Relaxed structures: Mg2GeO4

Biaxial strain was applied to Mg2GeO4 in the (001) plane. Positive strain is tensile. The atoms and the rest of the lattice relaxed, so that the only stress is the imposed one.

Mg2GeO4 (I-42d), relaxed in HSE06 (VASP):
{"group": "I-42d", "cell": {"a": 7.101, "c": 6.728}, "sites": [["Ge", "4a", 0, 0, 0], ["Mg", "8d", 0.1517, 0.75, 0.625], ["O", "16e", 0.0121, 0.2058, 0.8562]]}

Mg2GeO4 (I-42d), -3% biaxial strain in the (001) plane, relaxed in HSE06 (VASP):
{"group": "I-42d", "cell": {"a": 6.891, "c": 6.966}, "sites": [["Ge", "4a", 0, 0, 0], ["Mg", "8d", 0.1458, 0.75, 0.625], ["O", "16e", 0.0057, 0.2108, 0.8596]]}

Mg2GeO4 (I-42d), -3% biaxial strain in the (001) plane, relaxed in PBEsol (Quantum ESPRESSO):
{"group": "I-42d", "cell": {"a": 6.9, "c": 6.914}, "sites": [["Ge", "4a", 0, 0, 0], ["Mg", "8d", 0.1552, 0.75, 0.625], ["O", "16e", 0.0044, 0.7162, 0.3862]]}

Mg2GeO4 (I-42d), -3% biaxial strain in the (001) plane, relaxed in r2SCAN (VASP):
{"group": "I-42d", "cell": {"a": 6.875, "c": 6.97}, "sites": [["Ge", "4a", 0, 0, 0], ["Mg", "8d", 0.1464, 0.75, 0.625], ["O", "16e", 0.0033, 0.2134, 0.8606]]}

Mg2GeO4 (I-42d), -1.5% biaxial strain in the (001) plane, relaxed in HSE06 (VASP):
{"group": "I-42d", "cell": {"a": 6.997, "c": 6.843}, "sites": [["Ge", "4a", 0, 0, 0], ["Mg", "8d", 0.1493, 0.75, 0.625], ["O", "16e", 0.0089, 0.2082, 0.8578]]}

Mg2GeO4 (I-42d), -1.5% biaxial strain in the (001) plane, relaxed in PBEsol (Quantum ESPRESSO):
{"group": "I-42d", "cell": {"a": 7.007, "c": 6.794}, "sites": [["Ge", "4a", 0, 0, 0], ["Mg", "8d", 0.159, 0.75, 0.625], ["O", "16e", 0.0015, 0.7136, 0.3879]]}

Mg2GeO4 (I-42d), -1.5% biaxial strain in the (001) plane, relaxed in r2SCAN (VASP):
{"group": "I-42d", "cell": {"a": 6.982, "c": 6.844}, "sites": [["Ge", "4a", 0, 0, 0], ["Mg", "8d", 0.1504, 0.75, 0.625], ["O", "16e", 0.0062, 0.2108, 0.8588]]}

Mg2GeO4 (I-42d), +1.5% biaxial strain in the (001) plane, relaxed in HSE06 (VASP):
{"group": "I-42d", "cell": {"a": 7.21, "c": 6.619}, "sites": [["Ge", "4a", 0, 0, 0], ["Mg", "8d", 0.1528, 0.75, 0.625], ["O", "16e", 0.0161, 0.2031, 0.8543]]}

Mg2GeO4 (I-42d), +1.5% biaxial strain in the (001) plane, relaxed in PBEsol (Quantum ESPRESSO):
{"group": "I-42d", "cell": {"a": 7.22, "c": 6.609}, "sites": [["Ge", "4a", 0, 0, 0], ["Mg", "8d", 0.1586, 0.75, 0.625], ["O", "16e", 0.0097, 0.2068, 0.8566]]}

Mg2GeO4 (I-42d), +1.5% biaxial strain in the (001) plane, relaxed in r2SCAN (VASP):
{"group": "I-42d", "cell": {"a": 7.194, "c": 6.621}, "sites": [["Ge", "4a", 0, 0, 0], ["Mg", "8d", 0.1536, 0.75, 0.625], ["O", "16e", 0.0141, 0.2054, 0.855]]}

Mg2GeO4 (I-42d), +3% biaxial strain in the (001) plane, relaxed in HSE06 (VASP):
{"group": "I-42d", "cell": {"a": 7.317, "c": 6.515}, "sites": [["Ge", "4a", 0, 0, 0], ["Mg", "8d", 0.1536, 0.75, 0.625], ["O", "16e", 0.0196, 0.2007, 0.8525]]}

Mg2GeO4 (I-42d), +3% biaxial strain in the (001) plane, relaxed in PBEsol (Quantum ESPRESSO):
{"group": "I-42d", "cell": {"a": 7.327, "c": 6.511}, "sites": [["Ge", "4a", 0, 0, 0], ["Mg", "8d", 0.1579, 0.75, 0.625], ["O", "16e", 0.0149, 0.2037, 0.854]]}

Mg2GeO4 (I-42d), +3% biaxial strain in the (001) plane, relaxed in r2SCAN (VASP):
{"group": "I-42d", "cell": {"a": 7.301, "c": 6.516}, "sites": [["Ge", "4a", 0, 0, 0], ["Mg", "8d", 0.1541, 0.75, 0.625], ["O", "16e", 0.0182, 0.2028, 0.8531]]}

Mg2GeO4 (I-42d), +3% biaxial strain in the (001) plane, other dimensions held, relaxed in HSE06 (VASP):
{"group": "I-42d", "cell": {"a": 7.317, "c": 6.729}, "sites": [["Ge", "4a", 0, 0, 0], ["Mg", "8d", 0.1511, 0.75, 0.625], ["O", "16e", 0.0194, 0.1993, 0.8524]]}

Mg2GeO4 (I-42d), +3% biaxial strain in the (001) plane, other dimensions held, relaxed in PBEsol (Quantum ESPRESSO):
{"group": "I-42d", "cell": {"a": 7.327, "c": 6.698}, "sites": [["Ge", "4a", 0, 0, 0], ["Mg", "8d", 0.1547, 0.75, 0.625], ["O", "16e", 0.0161, 0.2018, 0.8531]]}

Mg2GeO4 (I-42d), +3% biaxial strain in the (001) plane, other dimensions held, relaxed in r2SCAN (VASP):
{"group": "I-42d", "cell": {"a": 7.301, "c": 6.728}, "sites": [["Ge", "4a", 0, 0, 0], ["Mg", "8d", 0.1513, 0.75, 0.625], ["O", "16e", 0.0184, 0.2012, 0.8526]]}
